Computed properties of Ti2WC2 (P4/mbm)

Ti2WC2 was built from Ti2WB2 (P4/mbm) by replacing B by C. Relaxed with PBEsol (Quantum ESPRESSO) in place of PBEsol (our DFT code), this cell has proportions that differ by 4%, so its geometry is uncertain.

How was it computed?
Structure relaxed by PBEsol in our DFT code. Relaxed separately: the hybrid HSE12s (our DFT code) and the machine-learned potential PET-MAD-S 1.6.

Computing times, on virtual CPUs of a shared AMD EPYC server
Method | k-points | One run
PBEsol (our DFT code) | 5×5×10 | 20 s on 1 CPU
r2SCAN (our DFT code) | 5×5×10 | 37 s on 1 CPU
HSE12s (our DFT code) | 5×5×10 | 85 s on 4 CPUs
RPA@r2SCAN (VASP) | n/a | not given
PET-MAD-S 1.6 | n/a | under 1 s on 1 CPU
One run is the wall time to compute the 10-atom cell from scratch, at fixed geometry with those k-points, plus any analysis of its bands, orbitals and charges, which differs between methods. The RPA's time for a cell covers about twenty starts of its program, on the primitive cell and several k-meshes, which count as one run.

The formation energy's elemental references include diamond-cubic C. HSE12s tends to make a metal's bands too wide and its moments too large, so a GGA is often nearer to measurement. HSE12s is a refit of the screened hybrid HSE06, with more exact exchange of half the range. The density of states is a broadened average over interpolated bands, and can be 20% or more from the value at the Fermi level itself.

Where are the atoms?
The crystal is tetragonal (P4/mbm). Its primitive cell in extended XYZ format, in Å:
10
Lattice="5.723 0 0 0 5.723 0 0 0 3.1581" pbc="T T T"
C 2.238 5.1 1.579
C 3.485 0.623 1.579
C 0.623 2.238 1.579
C 5.1 3.485 1.579
Ti 0.997 3.858 0
Ti 4.726 1.865 0
Ti 1.865 0.997 0
Ti 3.858 4.726 0
W 0 0 1.579
W 2.861 2.861 1.579

What does the calculation predict?
Property | PBEsol | HSE12s | PET-MAD-S 1.6
Formation energy (eV/atom) | −0.465 | n/a | −0.470
Volume per atom (Å³) | 10.34 | 10.35 | 10.58
Bulk modulus (GPa) | 291 | n/a | 234
Density of states at E_F (states/eV per atom) | 0.26 | 0.19 | n/a
Shear modulus (GPa) | 204 | n/a | 158

It has no band gap in PBEsol, and the states at the Fermi level are mainly Ti d and W d. It has none in HSE12s either. In Quantum ESPRESSO, PBEsol gives a volume per atom of 10.60 Å³. VdW-DF2 in the program VASP disagrees on the volume per atom, giving 11.61 Å³.

What is known of its stability?
At 0 K, PBEsol finds no imaginary vibration at the zone centre, though r2SCAN in our DFT code finds it unstable, with imaginary vibration at the zone centre (down to 89i cm⁻¹). The RPA's numerical error is about 5 meV per atom in a crystal with a clear gap and 15 in one without, or at times three times that, so it doesn't resolve smaller differences. In RPA@r2SCAN (VASP), at the PBEsol geometry and so with some strain energy, this crystal's formation energy from the elements is −0.385 eV/atom.